Monoclinic AsSbSe2Te from first principles

This crystal was modelled from BiSbSe2Te (P2/m; itself made from Sb2Se2Te by substitution) by replacing Bi by As.

GPAW relaxed the cell in PBE+D3(BJ), with GPAW's PBE PAW data sets, plane waves to 550 eV, Gaussian smearing of 0.02 eV, D3(BJ) dispersion. That geometry also served for the hybrid HSE06 (VASP). A copy was also relaxed with the machine-learned potential PET-MAD-S 1.6+D3(BJ).

Computing times, on virtual CPUs of a shared server
Method | k-points | One run
PBE+D3(BJ) (GPAW) | 4×6×3 | 4 min on 2 CPUs
r2SCAN+D3(BJ) (VASP) | 4×6×3 | not given
HSE06 (VASP) | 2×4×2 | not given
PET-MAD-S 1.6+D3(BJ) | n/a | under 1 s on 1 CPU
One run is the wall time to compute the 10-atom cell from scratch, at fixed geometry with those k-points, plus any analysis of its bands, orbitals and charges, which differs between methods.

The HSE06 k-mesh misses a band edge, which was reached by a step of 0.13 eV along the PBE+D3(BJ) bands. Spin-orbit coupling is left out of the properties listed below, though the crystal holds Te.

{"space_group": "P2/m (No. 10)", "abc_angstrom": [6.929, 3.981, 9.644], "angles": [90, 103.79, 90], "sites": [["Se", "2m", 0.1951, 0, 0.6418], ["Se", "2n", 0.2671, 0.5, 0.375], ["Sb", "2m", 0.4007, 0, 0.2153], ["Te", "1a", 0, 0, 0], ["Te", "1e", 0.5, 0.5, 0], ["As", "2n", 0.0971, 0.5, 0.7935]]}

Property | Method and value
Band gap (eV) | PBE+D3(BJ) gives 0.03, HSE06 gives 0.27
Formation energy (eV/atom) | PBE+D3(BJ) gives −0.109, PET-MAD-S 1.6+D3(BJ) gives −0.102
Volume per atom (Å³) | PBE+D3(BJ) gives 25.84, PET-MAD-S 1.6+D3(BJ) gives 26.58
Bulk modulus (GPa) | PET-MAD-S 1.6+D3(BJ) gives 37

The PBE+D3(BJ) gap is so narrow that the bands may be crossed or inverted.

At 0 K, r2SCAN+D3(BJ) in the program VASP finds it unstable, with imaginary vibration at the zone centre (down to 89i cm⁻¹).